Relaxed structures: Ta2VMo3

Films of Ta2VMo3 with (101) faces were cut to different thicknesses. Each has the bulk's composition, and bare surfaces. Indices refer to the conventional cell of the ordered crystal (P4/mmm). On the cubic axes of the simpler crystal in which V and Ta aren't told apart, (101) is of the type {310}. The in-plane lattice was held at the bulk's, and all atoms relaxed.

The (101) surface of Ta2VMo3 (P4/mmm), 6.0 Å film, relaxed in r2SCAN:
12
Lattice="9.9981 0 0 0 3.1712 0 0 0 18.0327" pbc="T T F"
Ta 5.945 0 6.65
Mo 0.772 1.586 6.729
Mo 4.036 1.586 7.459
V 9.079 0 7.599
Mo 7.055 1.586 8.449
Ta 1.971 0 8.482
Ta 5.014 0 9.551
Mo 9.928 1.586 9.583
V 7.904 0 10.433
Mo 2.948 1.586 10.574
Mo 6.213 1.586 11.303
Ta 1.04 0 11.383

The (101) surface of Ta2VMo3 (P4/mmm), 6.0 Å film, relaxed in PBEsol:
12
Lattice="9.9363 0 0 0 3.1494 0 0 0 18.0327" pbc="T T F"
Ta 5.916 0 6.663
Mo 0.768 1.575 6.738
Mo 4.017 1.575 7.47
V 9.027 0 7.601
Ta 1.964 0 8.491
Mo 7.012 1.575 8.468
Ta 4.977 0 9.542
Mo 9.866 1.575 9.564
V 7.851 0 10.432
Mo 2.925 1.575 10.563
Mo 6.174 1.575 11.295
Ta 1.025 0 11.37

The (101) surface of Ta2VMo3 (P4/mmm), 11.9 Å film, relaxed in r2SCAN:
24
Lattice="9.9981 0 0 0 3.1712 0 0 0 24.0068" pbc="T T F"
Ta 6.002 0 6.665
Mo 0.718 1.586 6.687
Mo 4.064 1.586 7.414
V 9.058 0 7.596
Ta 1.973 0 8.427
Mo 7.04 1.586 8.505
Ta 5.018 0 9.512
Mo 9.914 1.586 9.508
V 7.991 0 10.536
Mo 2.997 1.586 10.478
Ta 0.98 0 11.493
Mo 6.074 1.586 11.527
Ta 3.995 0 12.514
Mo 8.9 1.586 12.479
V 6.982 0 13.471
Mo 1.979 1.586 13.529
Ta 9.956 0 14.495
Mo 5.06 1.586 14.499
Mo 7.934 1.586 15.502
Ta 3.003 0 15.58
V 5.916 0 16.411
Mo 0.911 1.586 16.593
Ta 8.972 0 17.342
Mo 4.258 1.586 17.32

The (101) surface of Ta2VMo3 (P4/mmm), 11.9 Å film, relaxed in PBEsol:
24
Lattice="9.9363 0 0 0 3.1494 0 0 0 24.0068" pbc="T T F"
Ta 5.97 0 6.696
Mo 0.718 1.575 6.724
Mo 4.042 1.575 7.454
V 8.999 0 7.624
Ta 1.964 0 8.454
Mo 7.001 1.575 8.535
Ta 4.99 0 9.528
Mo 9.852 1.575 9.523
V 7.941 0 10.547
Mo 2.977 1.575 10.492
Ta 0.97 0 11.497
Mo 6.035 1.575 11.532
Ta 3.975 0 12.51
Mo 8.847 1.575 12.475
V 6.94 0 13.459
Mo 1.968 1.575 13.515
Ta 9.891 0 14.479
Mo 5.029 1.575 14.484
Mo 7.88 1.575 15.472
Ta 2.981 0 15.553
V 5.883 0 16.383
Mo 0.903 1.575 16.553
Ta 8.912 0 17.311
Mo 4.227 1.575 17.283
